Crystal record: Sn2WMoS8 (P3m1)

The starting structure is that of MoS2 (P6_3/mmc), with 1/2 of the Mo replaced by Sn and 1/4 of the Mo replaced by W in one ordered arrangement.

How was it computed?
r2SCAN+rVV10: meta-GGA DFT (our DFT code), gave the structure
HSE06: hybrid DFT (VASP), at the r2SCAN+rVV10 geometry
rVV10: plane-wave DFT (our DFT code), relaxed for itself

Computing times, on virtual CPUs of a shared AMD EPYC server
Method | k-points | One run
r2SCAN+rVV10 (our DFT code) | 10×10×1 | 44 s on 1 CPU
rVV10 (our DFT code) | 10×10×1 | 32 s on 1 CPU
r2SCAN (VASP) | 10×10×1 | not given
mTASK (VASP) | 10×10×1 | not given
r2SCANh (VASP) | 6×6×1 | not given
r2SCANh+SOC (our DFT code) | 6×6×1 | 2.5 min on 6 CPUs
HSE06 (VASP) | 10×10×1 | not given
HSE06 (our DFT code) | 10×10×1 | 61 s on 4 CPUs
PBEsol+DMFT (w2dynamics) | 12×12×2 | not given
One run is the wall time to compute the 12-atom cell from scratch, at fixed geometry with those k-points, plus any analysis of its bands, orbitals and charges, which differs between methods. HSE06 (VASP) takes its exact exchange from every second k-point along each axis. DMFT's k-points and times are for primitive cells, which can have fewer atoms, and one run covers its bands and all the iterations of its loop.

Spin-orbit coupling is left out of the properties listed below, though the crystal holds W. The formation energy's elemental references include the S8 molecule.

Where are the atoms?
Trigonal, P3m1 (No. 156), with a = 3.373 Å, c = 24.669 Å
S 1b (1/3, 2/3, 0.3067), 1a (0, 0, 0.1836), 1b (1/3, 2/3, 0.4388), 1a (0, 0, 0.0620), 1b (1/3, 2/3, 0.8159), 1a (0, 0, 0.6939), 1b (1/3, 2/3, 0.9373), 1a (0, 0, 0.5618)
Mo 1a (0, 0, 0.8766)
Sn 1a (0, 0, 0.3728), 1b (1/3, 2/3, 0.6278)
W 1b (1/3, 2/3, 0.1228)

Sn has 6 S at 2.54 Å; Mo has 6 S at 2.46 Å; W has 6 S at 2.46 Å.

What does the calculation predict?
Property | Method and value
Band gap (eV) | r2SCAN+rVV10 gives 0.00, HSE06 gives 0.30, rVV10 gives 0.00
Formation energy (eV/atom) | r2SCAN+rVV10 gives −0.547, rVV10 gives −0.469
Volume per atom (Å³) | r2SCAN+rVV10 gives 20.26, rVV10 gives 20.79
Highest TO phonon at Γ (cm⁻¹) | r2SCAN+rVV10 gives 433, rVV10 gives 400

It has no band gap in r2SCAN+rVV10. Dynamical mean-field theory (PBEsol+DMFT in w2dynamics; U = 3.2 eV and J = 0.53 eV on Mo d; a static U of 3 eV on S p) describes the paramagnet at 600 K. Such results depend on U and J, and some true Mott insulators stay metals. The paramagnet is a Fermi liquid. It has a mass enhancement of 1.0 and no large unscreened d moment.

What is known of its stability?
At 0 K, r2SCAN+rVV10 finds it unstable, with imaginary vibration at the zone centre (down to 35i cm⁻¹).